Relaxed structures: CuO

In CuO, every O atom was replaced by S, Se or Te. Each began in the structure of CuO, and the atoms and the lattice relaxed within its symmetry.

CuS (F-43m), relaxed in PBEsol (GPAW):
{"group": "F-43m", "cell": {"a": 5.139}, "sites": [["Cu", "4a", 0, 0, 0], ["S", "4d", 0.25, 0.25, 0.75]]}

CuS (F-43m), relaxed in PBE (CP2K):
{"group": "F-43m", "cell": {"a": 5.226}, "sites": [["Cu", "4a", 0, 0, 0], ["S", "4d", 0.25, 0.25, 0.75]]}

CuSe (F-43m), relaxed in r2SCAN (VASP):
{"group": "F-43m", "cell": {"a": 5.443}, "sites": [["Cu", "4a", 0, 0, 0], ["Se", "4d", 0.25, 0.25, 0.75]]}

CuSe (F-43m), relaxed in PBE (CP2K):
{"group": "F-43m", "cell": {"a": 5.519}, "sites": [["Cu", "4a", 0, 0, 0], ["Se", "4d", 0.25, 0.25, 0.75]]}

CuTe (F-43m), relaxed in r2SCAN (VASP):
{"group": "F-43m", "cell": {"a": 5.84}, "sites": [["Cu", "4a", 0, 0, 0], ["Te", "4d", 0.25, 0.25, 0.75]]}

CuTe (F-43m), relaxed in PBE (CP2K):
{"group": "F-43m", "cell": {"a": 5.929}, "sites": [["Cu", "4a", 0, 0, 0], ["Te", "4d", 0.25, 0.25, 0.75]]}
